Computed properties of YRuPt (Imma)

YRuPt was derived from YRuIr (Imma) by replacing Ir by Pt.

VASP relaxed the cell in r2SCAN, with PBE PAW potentials (Y_sv, Ru_pv, Pt), a 450 eV cutoff, Gaussian smearing of 0.1 eV. That geometry also served for HLE17 (VASP). A copy was also relaxed with PBEsol (VASP) and the machine-learned potential PET-OMat-S.

Computing times, on virtual CPUs of a shared Intel Xeon server
Method | k-points | One run
r2SCAN (VASP) | 10×10×10 | not given
PBEsol (VASP) | 10×10×10 | not given
HLE17 (VASP) | 10×10×10 | not given
PET-OMat-S | n/a | under 1 s on 1 CPU
PBEsol+DMFT (w2dynamics) | 8×8×8 | 8 min on 8 CPUs
One run is the wall time to compute the 6-atom cell from scratch, at fixed geometry with those k-points, plus any analysis of its bands, orbitals and charges, which differs between methods. DMFT's k-points and times are for primitive cells, which can have fewer atoms, and one run covers its bands and all the iterations of its loop.

HLE17 is the meta-GGA TPSS with its exchange raised by a quarter and its correlation halved, for band gaps. The density of states is a broadened average over interpolated bands, and can be 20% or more from the value at the Fermi level itself.

{"space_group": "Imma (No. 74)", "abc_angstrom": [5.102, 5.409, 7.891], "angles": [90, 90, 90], "sites": [["Y", "4e", 0, 0.25, 0.6205], ["Ru", "4c", 0.25, 0.25, 0.25], ["Pt", "4a", 0, 0, 0]]}

Property | Method and value
Formation energy (eV/atom) | r2SCAN gives −0.787, PBEsol gives −0.708, PET-OMat-S gives −0.711
Volume per atom (Å³) | r2SCAN gives 18.15, PBEsol gives 17.69, PET-OMat-S gives 18.39
Bulk modulus (GPa) | PET-OMat-S gives 155
Density of states at E_F (states/eV per atom) | r2SCAN gives 0.67, PBEsol gives 0.73, HLE17 gives 0.74

It has no band gap in r2SCAN, and the states at the Fermi level are mainly Ru d and Pt d. Dynamical mean-field theory (PBEsol+DMFT in w2dynamics; U = 4.7 eV and J = 0.62 eV on Ru d) describes the paramagnet at 600 K. Such results depend on U and J. The paramagnet is a Fermi liquid. It has a mass enhancement of 1.1 and no large unscreened d moment.

At 0 K, PET-OMat-S finds no imaginary vibration in a supercell of 48 atoms.